Relaxed structures: WSe2

Biaxial strain was applied to WSe2 in the (0001) plane. Positive strain is tensile. The atoms and the rest of the lattice relaxed, so that the only stress is the imposed one.

WSe2 (P63/mmc), -3% biaxial strain in the (0001) plane, other dimensions held, relaxed in PBE+D3(BJ) (VASP):
{"group": "P6_3/mmc", "cell": {"a": 3.182, "c": 12.789}, "sites": [["Se", "4f", "1/3", "2/3", 0.6153], ["W", "2c", "1/3", "2/3", 0.25]]}
